Relaxed structures: VTiCN

In VTiCN, every Ti atom was replaced by Zr, Nb or Hf. Each began in the structure of VTiCN, and the atoms and the lattice relaxed within its symmetry.

VTiCN (P4/nmm), relaxed in BEEF-vdW (VASP):
{"group": "P4/nmm", "origin": 2, "cell": {"a": 2.972, "c": 8.496}, "sites": [["C", "2c", 0.25, 0.25, 0.3784], ["N", "2c", 0.25, 0.25, 0.8757], ["Ti", "2c", 0.25, 0.25, 0.1346], ["V", "2c", 0.25, 0.25, 0.6167]]}

VTiCN (P4/nmm), relaxed in r2SCAN (our DFT code):
{"group": "P4/nmm", "origin": 2, "cell": {"a": 2.959, "c": 8.456}, "sites": [["C", "2c", 0.25, 0.25, 0.3782], ["N", "2c", 0.25, 0.25, 0.8761], ["Ti", "2c", 0.25, 0.25, 0.1348], ["V", "2c", 0.25, 0.25, 0.6159]]}

VZrCN (P4/nmm), relaxed in BEEF-vdW (VASP):
{"group": "P4/nmm", "origin": 2, "cell": {"a": 3.113, "c": 9.036}, "sites": [["C", "2c", 0.25, 0.25, 0.388], ["N", "2c", 0.25, 0.25, 0.875], ["V", "2c", 0.25, 0.25, 0.6059], ["Zr", "2c", 0.25, 0.25, 0.1451]]}

VZrCN (P4/nmm), relaxed in r2SCAN (our DFT code):
{"group": "P4/nmm", "origin": 2, "cell": {"a": 3.103, "c": 8.995}, "sites": [["C", "2c", 0.25, 0.25, 0.388], ["N", "2c", 0.25, 0.25, 0.8752], ["V", "2c", 0.25, 0.25, 0.6053], ["Zr", "2c", 0.25, 0.25, 0.1445]]}

VNbCN (P4/nmm), relaxed in BEEF-vdW (VASP):
{"group": "P4/nmm", "origin": 2, "cell": {"a": 3.047, "c": 8.732}, "sites": [["C", "2c", 0.25, 0.25, 0.3838], ["N", "2c", 0.25, 0.25, 0.8693], ["Nb", "2c", 0.25, 0.25, 0.1452], ["V", "2c", 0.25, 0.25, 0.6133]]}

VNbCN (P4/nmm), relaxed in r2SCAN (our DFT code):
{"group": "P4/nmm", "origin": 2, "cell": {"a": 3.039, "c": 8.684}, "sites": [["C", "2c", 0.25, 0.25, 0.3837], ["N", "2c", 0.25, 0.25, 0.869], ["Nb", "2c", 0.25, 0.25, 0.1442], ["V", "2c", 0.25, 0.25, 0.6126]]}

VHfCN (P4/nmm), relaxed in BEEF-vdW (VASP):
{"group": "P4/nmm", "origin": 2, "cell": {"a": 3.085, "c": 9.002}, "sites": [["C", "2c", 0.25, 0.25, 0.3857], ["Hf", "2c", 0.25, 0.25, 0.1447], ["N", "2c", 0.25, 0.25, 0.8781], ["V", "2c", 0.25, 0.25, 0.6054]]}

VHfCN (P4/nmm), relaxed in r2SCAN (our DFT code):
{"group": "P4/nmm", "origin": 2, "cell": {"a": 3.076, "c": 8.957}, "sites": [["C", "2c", 0.25, 0.25, 0.3856], ["Hf", "2c", 0.25, 0.25, 0.1446], ["N", "2c", 0.25, 0.25, 0.8777], ["V", "2c", 0.25, 0.25, 0.6049]]}

VZrCN (P4/nmm), held on the lattice of VTiCN, relaxed in PBEsol (our DFT code):
{"group": "P4/nmm", "origin": 2, "cell": {"a": 2.939, "c": 8.379}, "sites": [["C", "2c", 0.25, 0.25, 0.3884], ["N", "2c", 0.25, 0.25, 0.8695], ["V", "2c", 0.25, 0.25, 0.6152], ["Zr", "2c", 0.25, 0.25, 0.1365]]}

VZrCN (P4/nmm), held on the lattice of VTiCN, relaxed in BEEF-vdW (VASP):
{"group": "P4/nmm", "origin": 2, "cell": {"a": 2.972, "c": 8.496}, "sites": [["C", "2c", 0.25, 0.25, 0.388], ["N", "2c", 0.25, 0.25, 0.8739], ["V", "2c", 0.25, 0.25, 0.6125], ["Zr", "2c", 0.25, 0.25, 0.1401]]}

VZrCN (P4/nmm), held on the lattice of VTiCN, relaxed in r2SCAN (our DFT code):
{"group": "P4/nmm", "origin": 2, "cell": {"a": 2.959, "c": 8.456}, "sites": [["C", "2c", 0.25, 0.25, 0.3881], ["N", "2c", 0.25, 0.25, 0.8742], ["V", "2c", 0.25, 0.25, 0.6118], ["Zr", "2c", 0.25, 0.25, 0.1403]]}
